Relaxed structures: Sn

Films of Sn with (110) faces were cut to different thicknesses. Hydrogen caps every broken bond. The in-plane lattice was held at the bulk's, and all atoms relaxed.

Sn (Ia-3), relaxed in PBEsol (VASP):
{"group": "Ia-3", "cell": {"a": 7.947}, "sites": [["Sn", "16c", 0.1465, 0.1465, 0.1465]]}

The (110) surface of Sn (Ia-3), 5.6 Å film, hydrogen-capped, relaxed in PBEsol (VASP):
16
Lattice="6.8821 0 0 -2.294 6.4885 0 0 0 20.1462" pbc="T T F"
H 0.013 2.253 6.225
H 4.221 3.019 6.502
H 1.374 0.285 7.32
Sn 5.612 2.459 7.35
H 3.235 5.128 8.006
Sn 4.932 0.12 8.69
Sn 2.145 0.093 8.861
Sn -0.629 3.913 9.63
Sn 1.605 2.333 10.516
Sn 3.961 3.675 11.285
Sn 3.058 6.312 11.456
H 1.462 6.381 12.14
Sn 0.448 1.244 12.796
H 4.399 3.013 12.826
H 1.439 0.12 13.645
H -0.174 2.385 13.921

The (110) surface of Sn (Ia-3), 8.4 Å film, hydrogen-capped, relaxed in PBEsol (VASP):
20
Lattice="6.8821 0 0 -2.294 6.4885 0 0 0 22.9498" pbc="T T F"
H -0.077 2.259 6.351
H 4.108 2.937 6.62
H 1.411 0.081 7.136
Sn 5.515 2.429 7.479
H 3.295 5.068 8.044
Sn 2.105 0.021 8.724
Sn 4.896 0.017 8.735
Sn -0.709 3.92 9.743
Sn 1.576 2.289 10.33
Sn 3.892 3.529 11.421
Sn 2.991 6.204 11.529
Sn 0.718 0.955 12.62
Sn 0.709 5.813 13.207
Sn 0.189 3.224 14.226
Sn 4.28 3.228 14.215
H 3.587 4.665 14.906
Sn 3.661 0.815 15.471
H 0.883 3.163 15.814
H 5.069 0.308 16.329
H 2.371 0.985 16.599

The (110) surface of Sn (Ia-3), 11.2 Å film, hydrogen-capped, relaxed in PBEsol (VASP):
24
Lattice="6.8821 0 0 -2.294 6.4885 0 0 0 25.7535" pbc="T T F"
H -0.003 2.395 6.367
H 4.207 3.15 6.64
H 1.272 0.148 7.279
Sn 5.584 2.551 7.492
H 3.259 5.143 7.848
Sn 4.882 0.079 8.58
Sn 2.094 0.057 8.808
Sn -0.629 3.936 9.841
Sn 1.585 2.247 10.538
Sn 2.983 6.264 11.374
Sn 3.927 3.593 11.477
Sn 0.605 0.905 12.817
Sn 0.652 5.738 12.936
Sn 4.373 3.278 14.276
Sn 0.323 3.278 14.379
Sn 3.884 0.621 15.216
Sn 3.921 5.585 15.913
Sn 1.65 0.371 16.945
Sn 0.742 3.007 17.173
H -0.825 3.165 17.905
Sn 2.838 4.493 18.261
H -0.285 6.115 18.474
H 3.861 3.395 19.114
H 2.259 5.662 19.387
